Relaxed structures: Cu2CdGeS4

In Cu2CdGeS4, every Cu atom was replaced by Li or Ag. Each began in the structure of Cu2CdGeS4, and the atoms and the lattice relaxed within its symmetry.

Cu2CdGeS4 (Pmn21), relaxed in PBEsol (GPAW):
{"group": "Pmn2_1", "cell": {"a": 7.646, "b": 6.506, "c": 6.259}, "sites": [["Cd", "2a", 0, 0.1564, 0.0067], ["Cu", "4b", 0.2489, 0.3285, 0.505], ["Ge", "2a", 0, 0.8239, 0.5096], ["S", "2a", 0, 0.1593, 0.6042], ["S", "2a", 0, 0.7955, 0.1491], ["S", "4b", 0.2332, 0.6538, 0.6428]]}

Li2CdGeS4 (Pmn21), relaxed in r2SCAN (VASP):
{"group": "Pmn2_1", "cell": {"a": 7.772, "b": 6.845, "c": 6.401}, "sites": [["Cd", "2a", 0, 0.149, 0.0108], ["Ge", "2a", 0, 0.8256, 0.508], ["Li", "4b", 0.246, 0.3288, 0.5076], ["S", "2a", 0, 0.1348, 0.6106], ["S", "2a", 0, 0.8065, 0.1617], ["S", "4b", 0.2286, 0.6669, 0.6294]]}

Li2CdGeS4 (Pmn21), relaxed in PBEsol (GPAW):
{"group": "Pmn2_1", "cell": {"a": 7.716, "b": 6.856, "c": 6.383}, "sites": [["Cd", "2a", 0, 0.1476, 0.0105], ["Ge", "2a", 0, 0.8273, 0.508], ["Li", "4b", 0.2455, 0.3295, 0.508], ["S", "2a", 0, 0.1361, 0.6144], ["S", "2a", 0, 0.8097, 0.1592], ["S", "4b", 0.2316, 0.6672, 0.6284]]}

Ag2CdGeS4 (Pmn21), relaxed in PBEsol (GPAW):
{"group": "Pmn2_1", "cell": {"a": 7.759, "b": 6.973, "c": 6.587}, "sites": [["Ag", "4b", 0.2439, 0.3256, 0.496], ["Cd", "2a", 0, 0.1444, 0.0151], ["Ge", "2a", 0, 0.8274, 0.5122], ["S", "2a", 0, 0.1278, 0.6305], ["S", "2a", 0, 0.8179, 0.172], ["S", "4b", 0.2337, 0.6659, 0.6216]]}
